Relaxed structures: KMn2F7

In KMn2F7, every F atom was replaced by H, Cl or Br. Each began in the structure of KMn2F7, and the atoms and the lattice relaxed within its symmetry.

KMn2F7 (Cmmm), spin-polarized, unstable to distortion according to a learned potential, relaxed in HSE06:
{"group": "Cmmm", "cell": {"a": 6.198, "b": 12.335, "c": 3.776}, "sites": [["F", "2c", 0, 0.5, 0.5], ["F", "4i", 0, 0.3144, 0], ["F", "8q", 0.2098, 0.1486, 0.5], ["K", "2a", 0, 0, 0], ["Mn", "4j", 0, 0.3388, 0.5]]}

KMn2H7 (Cmmm), spin-polarized, relaxed in PBEsol:
{"group": "Cmmm", "cell": {"a": 5.084, "b": 9.579, "c": 3.454}, "sites": [["H", "2c", 0, 0.5, 0.5], ["H", "4i", 0, 0.3363, 0], ["H", "8q", 0.1756, 0.1603, 0.5], ["K", "2a", 0, 0, 0], ["Mn", "4j", 0, 0.3108, 0.5]]}

KMn2H7 (Cmmm), spin-polarized, relaxed in HSE06:
{"group": "Cmmm", "cell": {"a": 5.421, "b": 9.872, "c": 3.713}, "sites": [["H", "2c", 0, 0.5, 0.5], ["H", "4i", 0, 0.3219, 0], ["H", "8q", 0.176, 0.157, 0.5], ["K", "2a", 0, 0, 0], ["Mn", "4j", 0, 0.3103, 0.5]]}

KMn2Cl7 (Cmmm), spin-polarized, not the ground state, unstable to distortion according to a learned potential, relaxed in PBEsol:
{"group": "Cmmm", "cell": {"a": 7.591, "b": 17.282, "c": 3.984}, "sites": [["Cl", "2c", 0, 0.5, 0.5], ["Cl", "4i", 0, 0.2962, 0], ["Cl", "8q", 0.2086, 0.1301, 0.5], ["K", "2a", 0, 0, 0], ["Mn", "4j", 0, 0.3653, 0.5]]}

KMn2Cl7 (Cmmm), spin-polarized, not the ground state, unstable to distortion according to a learned potential, relaxed in HSE06:
{"group": "Cmmm", "cell": {"a": 7.755, "b": 18.473, "c": 4.069}, "sites": [["Cl", "2c", 0, 0.5, 0.5], ["Cl", "4i", 0, 0.306, 0], ["Cl", "8q", 0.2123, 0.1244, 0.5], ["K", "2a", 0, 0, 0], ["Mn", "4j", 0, 0.3715, 0.5]]}

KMn2Br7 (Cmmm), spin-polarized, not the ground state, unstable to distortion according to a learned potential, relaxed in PBEsol:
{"group": "Cmmm", "cell": {"a": 8.039, "b": 18.307, "c": 4.12}, "sites": [["Br", "2c", 0, 0.5, 0.5], ["Br", "4i", 0, 0.29, 0], ["Br", "8q", 0.2038, 0.1307, 0.5], ["K", "2a", 0, 0, 0], ["Mn", "4j", 0, 0.3649, 0.5]]}

KMn2Br7 (Cmmm), spin-polarized, not the ground state, unstable to distortion according to a learned potential, relaxed in HSE06:
{"group": "Cmmm", "cell": {"a": 8.22, "b": 19.725, "c": 4.255}, "sites": [["Br", "2c", 0, 0.5, 0.5], ["Br", "4i", 0, 0.3022, 0], ["Br", "8q", 0.2065, 0.1245, 0.5], ["K", "2a", 0, 0, 0], ["Mn", "4j", 0, 0.3718, 0.5]]}
